Relaxed structures: Pb4SnSTe4

One point defect at a time was put into Pb4SnSTe4: Te vacancy (next to 3 Pb and 3 Sn); Sn interstitial. The perfect cell has 30 atoms. Its lattice was held, and the atoms relaxed.

Pb4SnSTe4 (C2/m), relaxed in r2SCAN (VASP):
{"group": "C2/m", "cell": {"a": 7.826, "b": 4.519, "c": 18.612, "beta": 98.06}, "sites": [["Pb", "4i", 0.0985, 0, 0.2953], ["Pb", "4i", 0.1954, 0.5, 0.0852], ["S", "2a", 0, 0, 0], ["Sn", "2d", 0, 0.5, 0.5], ["Te", "4i", 0.1028, 0.5, 0.8095], ["Te", "4i", 0.1996, 0, 0.5989]]}

Pb4SnSTe4 (C2/m), relaxed in PBEsol (VASP):
{"group": "C2/m", "cell": {"a": 7.719, "b": 4.456, "c": 18.361, "beta": 98.06}, "sites": [["Pb", "4i", 0.0983, 0, 0.2951], ["Pb", "4i", 0.1951, 0.5, 0.0846], ["S", "2a", 0, 0, 0], ["Sn", "2d", 0, 0.5, 0.5], ["Te", "4i", 0.1028, 0.5, 0.8097], ["Te", "4i", 0.1996, 0, 0.599]]}

A neutral Te vacancy (next to 3 Pb and 3 Sn) in Pb4SnSTe4 (C2/m), 30-atom cell, relaxed in r2SCAN (VASP):
29
Lattice="-6.7778 -3.9132 0 6.7778 -3.9132 0 2.2593 1.3044 18.4282" pbc="T T T"
S -2.25 -4.003 0.012
S -6.687 -3.861 0.005
S 2.186 -3.86 0.012
Pb -4.535 -2.618 1.528
Pb 0.014 -2.61 1.539
Pb 4.524 -2.597 1.539
Te 0.008 -5.228 3.525
Te 2.254 -1.293 3.525
Te -2.246 -1.297 3.577
Pb -0.015 -0.009 5.363
Pb -2.26 -3.894 5.479
Pb 2.275 -3.923 5.479
Te -4.478 -2.585 7.465
Te 0.004 -2.647 7.458
Te 4.488 -2.586 7.458
Sn -0.01 -5.033 9.279
Sn -2.417 -1.396 9.295
Sn 2.414 -1.405 9.279
Te -2.265 -3.904 11.108
Te 2.264 -3.922 11.108
Pb -4.921 -2.841 12.864
Pb 4.875 -2.824 12.907
Pb -0.009 -2.192 12.907
Te 0.011 -5.214 14.885
Te -2.263 -1.307 14.885
Te 2.268 -1.296 14.885
Pb -0.012 -0.007 16.692
Pb -2.253 -3.919 16.844
Pb 2.257 -3.905 16.844

A neutral Te vacancy (next to 3 Pb and 3 Sn) in Pb4SnSTe4 (C2/m), 30-atom cell, relaxed in PBEsol (VASP):
29
Lattice="-6.6845 -3.8593 0 6.6845 -3.8593 0 2.2282 1.2864 18.1796" pbc="T T T"
S -2.225 -3.857 0.004
S 2.232 -3.858 0.004
Pb -4.453 -2.571 1.494
Pb 0.002 -2.569 1.503
Pb 4.46 -2.573 1.503
Te 0.001 -5.15 3.496
Te -2.218 -1.281 3.505
Te 2.225 -1.284 3.496
Pb -2.23 -3.851 5.377
Pb 2.235 -3.865 5.377
Pb -0.001 0 5.363
Te -4.438 -2.562 7.399
Te 0.003 -2.598 7.383
Te 4.436 -2.558 7.383
Sn -0.007 -5.061 9.173
Sn -2.3 -1.328 9.176
Sn 2.298 -1.335 9.173
Te 2.237 -3.878 10.987
Te -2.24 -3.843 10.987
Pb -4.769 -2.753 12.667
Pb 4.71 -2.717 12.721
Pb 0.002 -2.281 12.721
Te 0.012 -5.066 14.658
Te -2.293 -1.324 14.652
Te 2.303 -1.316 14.658
Pb -0.013 -0.007 16.466
Pb -2.222 -3.854 16.611
Pb 2.236 -3.857 16.611
S -4.441 -2.564 18.169

A neutral Sn interstitial in Pb4SnSTe4 (C2/m), 30-atom cell, relaxed in r2SCAN (VASP):
31
Lattice="-6.7778 -3.9132 0 6.7778 -3.9132 0 2.2593 1.3044 18.4282" pbc="T T T"
Pb 2.224 -6.509 1.348
Pb -0.007 -2.646 1.348
Pb 4.531 -2.601 1.349
Te 0.004 -5.215 3.148
Te 4.528 -5.196 3.416
Te 2.283 -1.307 3.416
Pb -2.213 -3.923 5.143
Pb 2.221 -3.935 5.133
Pb 6.792 -3.868 5.143
Sn 0.008 -5.213 7.175
Te -4.151 -2.811 7.371
Te 4.167 -2.812 7.379
Te 0.008 -2.19 7.371
Sn -2.252 -1.302 9.219
Sn 2.265 -1.3 9.219
Sn -0.018 -5.228 10.051
Te -2.364 -3.852 11.244
Te 2.355 -3.858 11.178
Te 0 -0.122 11.244
Pb 2.213 -6.497 13.068
Pb -0.002 -2.661 13.068
Pb 4.529 -2.603 13.074
Te -0.033 -5.237 14.998
Te -2.231 -1.316 14.956
Te 2.263 -1.274 14.956
Pb -2.278 -3.91 16.798
Pb 2.253 -3.917 16.791
Pb -0.007 -0.018 16.798
S 2.274 -6.462 18.365
S 0.059 -2.627 18.365
S 4.466 -2.639 18.358

A neutral Sn interstitial in Pb4SnSTe4 (C2/m), 30-atom cell, relaxed in PBEsol (VASP):
31
Lattice="-6.6845 -3.8593 0 6.6845 -3.8593 0 2.2282 1.2864 18.1796" pbc="T T T"
Pb 2.203 -6.433 1.343
Pb -0.013 -2.594 1.343
Pb 4.446 -2.579 1.353
Te -0.011 -5.152 3.121
Te -2.236 -1.292 3.339
Te 2.219 -1.29 3.339
Pb -2.23 -3.877 5.09
Pb 2.19 -3.881 5.053
Pb 6.668 -3.852 5.09
Sn -0.04 -5.169 6.977
Te 4.083 -2.788 7.282
Te -4.086 -2.74 7.278
Te 0.04 -2.168 7.278
Sn -2.183 -1.295 9.13
Sn 2.243 -1.244 9.13
Sn -0.002 -5.147 9.824
Te 2.299 -3.818 10.997
Te -2.275 -3.825 11.075
Te 0.007 -0.058 11.075
Pb 2.212 -6.391 12.92
Pb 0.028 -2.607 12.92
Pb 4.467 -2.567 12.956
Te -0.017 -5.155 14.765
Te -2.193 -1.304 14.751
Te 2.231 -1.247 14.751
Pb -2.236 -3.854 16.619
Pb 2.237 -3.854 16.599
Pb 0.001 -0.01 16.619
S 2.227 -6.392 18.094
S 0.034 -2.594 18.094
S 4.423 -2.592 18.099
